Computed properties of Zr3VC2P2 (P-3m1)

Zr3VC2P2 was modelled from Ti3VC2P2 (P3m1) by rearranging the Ti and V atoms into a pattern of space group P-3m1, then replacing Ti by Zr.

Method
We optimised the atoms and lattice with plane-wave r2SCAN in our DFT code, keeping the symmetry. For comparison we relaxed it with the hybrid HSE06 (our DFT code) and PBEsol (our DFT code).

Computing times, on virtual CPUs of a shared AMD EPYC server
Method | k-points | One run
r2SCAN (our DFT code) | 11×11×2 | 1.8 min on 1 CPU
r2SCAN (VASP) | 11×11×2 | not given
PBEsol (our DFT code) | 11×11×2 | 44 s on 1 CPU
r2SCAN+SOC (our DFT code) | 11×11×2 | 2 min on 2 CPUs
HSE06 (our DFT code) | 10×10×2 | 80 s on 8 CPUs
HSEsol (our DFT code) | 10×10×2 | 72 s on 8 CPUs
PBEsol+DMFT (w2dynamics) | 12×12×2 | not given
One run is the wall time to compute the 16-atom cell from scratch, at fixed geometry with those k-points, plus any analysis of its bands, orbitals and charges, which differs between methods. DMFT's k-points and times are for primitive cells, which can have fewer atoms, and one run covers its bands and all the iterations of its loop.

The formation energy's elemental references include diamond-cubic C and orthorhombic P. HSE06 tends to make a metal's bands too wide and its moments too large, so a GGA is often nearer to measurement. The density of states is a broadened average over interpolated bands, and can be 20% or more from the value at the Fermi level itself.

Properties
Formation energy (eV/atom): r2SCAN gives −1.098, HSE06 gives −1.090, PBEsol gives −1.036
Volume per atom (Å³): r2SCAN gives 14.57, HSE06 gives 14.29, PBEsol gives 14.15
Density of states within 0.4 eV of E_F (states/eV per atom): r2SCAN gives 0.39, HSE06 gives 0.31, PBEsol gives 0.43
Highest phonon at Γ (cm⁻¹): PBEsol gives 559

It has no band gap in r2SCAN, and the states at the Fermi level are mainly Zr d and V d. It has none in HSE06 or HSEsol either. Dynamical mean-field theory (PBEsol+DMFT in w2dynamics; U = 4.9 eV and J = 0.64 eV on V d; a static U of 2 eV on P p) describes the paramagnet at 600 K. Such results depend on U and J, and some true Mott insulators stay metals. The paramagnet is a Fermi liquid. It has a mass enhancement of 1.1 and no large unscreened d moment.

Stability
At 0 K, PBEsol finds no imaginary vibration at the zone centre.

Structure
{"space_group": "P-3m1 (No. 164)", "abc_angstrom": [3.37, 3.37, 23.694], "angles": [90, 90, 120], "sites": [["C", "2c", 0, 0, 0.2393], ["C", "1a", 0, 0, 0], ["C", "1b", 0, 0, 0.5], ["P", "2d", 0.6667, 0.3333, 0.1327], ["P", "2d", 0.3333, 0.6667, 0.3693], ["Zr", "2d", 0.6667, 0.3333, 0.4451], ["Zr", "2d", 0.3333, 0.6667, 0.0542], ["Zr", "2d", 0.6667, 0.3333, 0.2924], ["V", "2d", 0.3333, 0.6667, 0.1955]]}